Computed properties of Cu2AlGaO4 (P312)

Cu2AlGaO4 was modelled from Cu2InGaO4 (P-3m1; itself made from CuInO2 by substitution) by replacing In by Al, then rearranging the Ga and Al atoms into a pattern of space group P312.

Method
Structure relaxed by PBEsol in the program VASP. Also run on that structure: the hybrid HSE06 (VASP) and SCAN (GPAW). Relaxed separately: the machine-learned potential SevenNet-l3i5.

Computing times, on virtual CPUs of a shared server
Method | k-points | One run
PBEsol (VASP) | 5×5×2 | not given
SCAN (GPAW) | 5×5×2 | 20 min on 4 CPUs
HSE06 (VASP) | 3×3×1 | not given
SevenNet-l3i5 | n/a | 2.3 s on 1 CPU
One run is the wall time to compute the 24-atom cell from scratch, at fixed geometry with those k-points, plus any analysis of its bands, orbitals and charges, which differs between methods.

Structure
data_Cu2AlGaO4
_symmetry_space_group_name_H-M 'P312'
_symmetry_Int_Tables_number 149
_cell_length_a 5.045
_cell_length_b 5.045
_cell_length_c 11.359
_cell_angle_alpha 90
_cell_angle_beta 90
_cell_angle_gamma 120
loop_
_atom_site_label
_atom_site_fract_x
_atom_site_fract_y
_atom_site_fract_z
O1 0.3444 0.0111 0.0884
O2 0.0001 0.3444 0.4141
Cu1 0.3409 0.0034 0.2512
Ga1 0 0 0
Ga2 0.3333 0.6667 0
Al1 0.6667 0.3333 0
Ga3 0 0 0.5
Al2 0.3333 0.6667 0.5
Al3 0.6667 0.3333 0.5

Al has 6 O at 1.91 to 1.92 Å; Ga has 6 O at 1.98 to 1.99 Å.

Stability
At 0 K, SevenNet-l3i5 finds no imaginary vibration at the zone centre.

Properties
Property | Method and value
Band gap (eV) | PBEsol gives 1.46, HSE06 gives 2.97, SCAN gives 1.73
Formation energy (eV/atom) | PBEsol gives −1.776, SevenNet-l3i5 gives −1.703
Volume per atom (Å³) | PBEsol gives 10.43, SevenNet-l3i5 gives 10.76
Bulk modulus (GPa) | SevenNet-l3i5 gives 159
Harmonic-mean electron mass (m_e) | PBEsol gives 0.554

In PBEsol the gap is nearly direct in this ordered cell; the valence edge is mainly Cu d.